Relaxed structures: V5Sn

In V5Sn, every Sn atom was replaced by Si, Ge or Pb. Each began in the structure of V5Sn, and the atoms and the lattice relaxed within its symmetry.

V5Sn (Cmmm), relaxed in HSE06:
{"group": "Cmmm", "cell": {"a": 4.335, "b": 12.335, "c": 3.195}, "sites": [["Sn", "2c", 0, 0.5, 0.5], ["V", "2a", 0, 0, 0], ["V", "4i", 0, 0.3159, 0], ["V", "4j", 0, 0.1622, 0.5]]}

V5Ge (Cmmm), held on the lattice of V5Sn, relaxed in r2SCAN:
{"group": "Cmmm", "cell": {"a": 4.346, "b": 12.479, "c": 3.196}, "sites": [["Ge", "2c", 0, 0.5, 0.5], ["V", "2a", 0, 0, 0], ["V", "4i", 0, 0.326, 0], ["V", "4j", 0, 0.1619, 0.5]]}

V5Ge (Cmmm), held on the lattice of V5Sn, relaxed in PBEsol:
{"group": "Cmmm", "cell": {"a": 4.327, "b": 12.417, "c": 3.157}, "sites": [["Ge", "2c", 0, 0.5, 0.5], ["V", "2a", 0, 0, 0], ["V", "4i", 0, 0.3252, 0], ["V", "4j", 0, 0.1625, 0.5]]}
